Relaxed structures: Bi2FeAlO6

In Bi2FeAlO6, one Bi atom in 8 (site 1 of 2) was replaced by Ti, Sn or Pb. All runs used one cell of 40 atoms, in which the atoms and the lattice relaxed.

Ti substituting for Bi (site 1 of 2) in Bi2FeAlO6 (R3), 1 in 8, spin-polarized, relaxed in PBEsol (VASP):
{"group": "R3", "cell": {"a": 10.878, "c": 13.449}, "sites": [["Al", "3a", 0, 0, 0.7188], ["Al", "9b", 0.1683, 0.8271, 0.05], ["Bi", "3a", 0, 0, 0.9953], ["Bi", "9b", 0.164, 0.8286, 0.3235], ["Bi", "9b", 0.1646, 0.8283, 0.8211], ["Fe", "3a", 0, 0, 0.2239], ["Fe", "9b", 0.0025, 0.5005, 0.2226], ["O", "9b", 0.0057, 0.7137, 0.4513], ["O", "9b", 0.0076, 0.2934, 0.963], ["O", "9b", 0.0138, 0.7895, 0.9554], ["O", "9b", 0.0341, 0.8878, 0.6204], ["O", "9b", 0.0555, 0.1717, 0.12], ["O", "9b", 0.1661, 0.4926, 0.124], ["O", "9b", 0.1717, 0.0494, 0.7859], ["O", "9b", 0.1808, 0.1237, 0.286], ["Ti", "3a", 0, 0, 0.5076]]}

Sn substituting for Bi (site 1 of 2) in Bi2FeAlO6 (R3), 1 in 8, spin-polarized, relaxed in PBEsol (VASP):
{"group": "R3", "cell": {"a": 10.922, "c": 13.501}, "sites": [["Al", "3a", 0, 0, 0.7198], ["Al", "9b", 0.1671, 0.8297, 0.0492], ["Bi", "3a", 0, 0, 0.9948], ["Bi", "9b", 0.0008, 0.503, 0.9932], ["Bi", "9b", 0.1634, 0.8286, 0.8223], ["Fe", "3a", 0, 0, 0.2226], ["Fe", "9b", 0.0009, 0.4989, 0.2241], ["O", "9b", 0.003, 0.7147, 0.452], ["O", "9b", 0.0097, 0.2928, 0.9609], ["O", "9b", 0.0139, 0.7899, 0.9556], ["O", "9b", 0.0392, 0.8878, 0.6225], ["O", "9b", 0.0521, 0.1688, 0.119], ["O", "9b", 0.1465, 0.4786, 0.1199], ["O", "9b", 0.1708, 0.0502, 0.7862], ["O", "9b", 0.1797, 0.1235, 0.2866], ["Sn", "3a", 0, 0, 0.5042]]}

Pb substituting for Bi (site 1 of 2) in Bi2FeAlO6 (R3), 1 in 8, spin-polarized, relaxed in PBEsol (VASP):
{"group": "R3", "cell": {"a": 10.922, "c": 13.51}, "sites": [["Al", "3a", 0, 0, 0.7189], ["Al", "9b", 0.0002, 0.4989, 0.7166], ["Bi", "3a", 0, 0, 0.993], ["Bi", "9b", 0.0026, 0.5011, 0.4896], ["Bi", "9b", 0.1658, 0.8303, 0.329], ["Fe", "3a", 0, 0, 0.2215], ["Fe", "9b", 0.0029, 0.5011, 0.2234], ["O", "9b", 0.0066, 0.2296, 0.4488], ["O", "9b", 0.0093, 0.7841, 0.9583], ["O", "9b", 0.0137, 0.2884, 0.9532], ["O", "9b", 0.0458, 0.1629, 0.1171], ["O", "9b", 0.0548, 0.667, 0.1211], ["O", "9b", 0.0627, 0.8978, 0.6312], ["O", "9b", 0.1699, 0.061, 0.7904], ["O", "9b", 0.1778, 0.1222, 0.2888], ["Pb", "3a", 0, 0, 0.4801]]}
